Relaxed structures: AlB3N3P

In AlB3N3P, every P atom was replaced by As or Sb. Each began in the structure of AlB3N3P, and the atoms and the lattice relaxed within its symmetry.

AlB3N3P (Pmm2), unstable to distortion according to a learned potential, relaxed in r2SCAN+D3(BJ):
{"group": "Pmm2", "cell": {"a": 2.789, "b": 6.544, "c": 5.007}, "sites": [["Al", "1d", 0.5, 0.5, 0.3268], ["B", "1a", 0, 0, 0.1294], ["B", "1b", 0, 0.5, 0.8326], ["B", "1c", 0.5, 0, 0.7168], ["N", "1a", 0, 0, 0.8423], ["N", "1b", 0, 0.5, 0.1169], ["N", "1d", 0.5, 0.5, 0.6898], ["P", "1c", 0.5, 0, 0.3454]]}

AlB3N3As (Pmm2), unstable to distortion according to a learned potential, relaxed in r2SCAN+D3(BJ):
{"group": "Pmm2", "cell": {"a": 2.83, "b": 6.635, "c": 5.078}, "sites": [["Al", "1d", 0.5, 0.5, 0.3286], ["As", "1c", 0.5, 0, 0.3448], ["B", "1a", 0, 0, 0.1179], ["B", "1b", 0, 0.5, 0.8367], ["B", "1c", 0.5, 0, 0.7209], ["N", "1a", 0, 0, 0.8387], ["N", "1b", 0, 0.5, 0.1197], ["N", "1d", 0.5, 0.5, 0.6927]]}

AlB3N3As (Pmm2), unstable to distortion according to a learned potential, relaxed in PBE+D3(BJ):
{"group": "Pmm2", "cell": {"a": 2.835, "b": 6.454, "c": 5.103}, "sites": [["Al", "1d", 0.5, 0.5, 0.3273], ["As", "1c", 0.5, 0, 0.3472], ["B", "1a", 0, 0, 0.1189], ["B", "1b", 0, 0.5, 0.8346], ["B", "1c", 0.5, 0, 0.7233], ["N", "1a", 0, 0, 0.8401], ["N", "1b", 0, 0.5, 0.1166], ["N", "1d", 0.5, 0.5, 0.6921]]}

AlB3N3Sb (Pmm2), unstable to distortion according to a learned potential, relaxed in r2SCAN+D3(BJ):
{"group": "Pmm2", "cell": {"a": 2.846, "b": 6.731, "c": 5.342}, "sites": [["Al", "1d", 0.5, 0.5, 0.4448], ["B", "1a", 0, 0, 0.976], ["B", "1b", 0, 0.5, 0.957], ["B", "1c", 0.5, 0, 0.617], ["N", "1a", 0, 0, 0.72], ["N", "1b", 0, 0.5, 0.2347], ["N", "1d", 0.5, 0.5, 0.8111], ["Sb", "1c", 0.5, 0, 0.2395]]}

AlB3N3Sb (Pmm2), unstable to distortion according to a learned potential, relaxed in PBE+D3(BJ):
{"group": "Pmm2", "cell": {"a": 2.846, "b": 6.482, "c": 5.368}, "sites": [["Al", "1d", 0.5, 0.5, 0.456], ["B", "1a", 0, 0, 0.9648], ["B", "1b", 0, 0.5, 0.9667], ["B", "1c", 0.5, 0, 0.607], ["N", "1a", 0, 0, 0.7091], ["N", "1b", 0, 0.5, 0.2436], ["N", "1d", 0.5, 0.5, 0.8228], ["Sb", "1c", 0.5, 0, 0.2299]]}

AlB3N3As (Pmm2), held on the lattice of AlB3N3P, relaxed in r2SCAN+D3(BJ):
{"group": "Pmm2", "cell": {"a": 2.789, "b": 6.545, "c": 5.007}, "sites": [["Al", "1d", 0.5, 0.5, 0.3292], ["As", "1c", 0.5, 0, 0.3464], ["B", "1a", 0, 0, 0.1183], ["B", "1b", 0, 0.5, 0.8349], ["B", "1c", 0.5, 0, 0.7218], ["N", "1a", 0, 0, 0.838], ["N", "1b", 0, 0.5, 0.1192], ["N", "1d", 0.5, 0.5, 0.6923]]}

AlB3N3As (Pmm2), held on the lattice of AlB3N3P, relaxed in PBE+D3(BJ):
{"group": "Pmm2", "cell": {"a": 2.794, "b": 6.35, "c": 5.027}, "sites": [["Al", "1d", 0.5, 0.5, 0.328], ["As", "1c", 0.5, 0, 0.3487], ["B", "1a", 0, 0, 0.1192], ["B", "1b", 0, 0.5, 0.8328], ["B", "1c", 0.5, 0, 0.7241], ["N", "1a", 0, 0, 0.8392], ["N", "1b", 0, 0.5, 0.1162], ["N", "1d", 0.5, 0.5, 0.6918]]}
